Relaxed structures: MnAu4Zn3

In MnAu4Zn3, every Zn atom was replaced by Mg, Cd or In. Each began in the structure of MnAu4Zn3, and the atoms and the lattice relaxed within its symmetry.

MnAu4Cd3 (I4/mmm), held on the lattice of MnAu4Zn3, spin-polarized, relaxed in PBEsol (VASP):
{"group": "I4/mmm", "cell": {"a": 4.47, "c": 12.316}, "sites": [["Au", "8g", 0, 0.5, 0.1204], ["Cd", "2b", 0, 0, 0.5], ["Cd", "4e", 0, 0, 0.2479], ["Mn", "2a", 0, 0, 0]]}
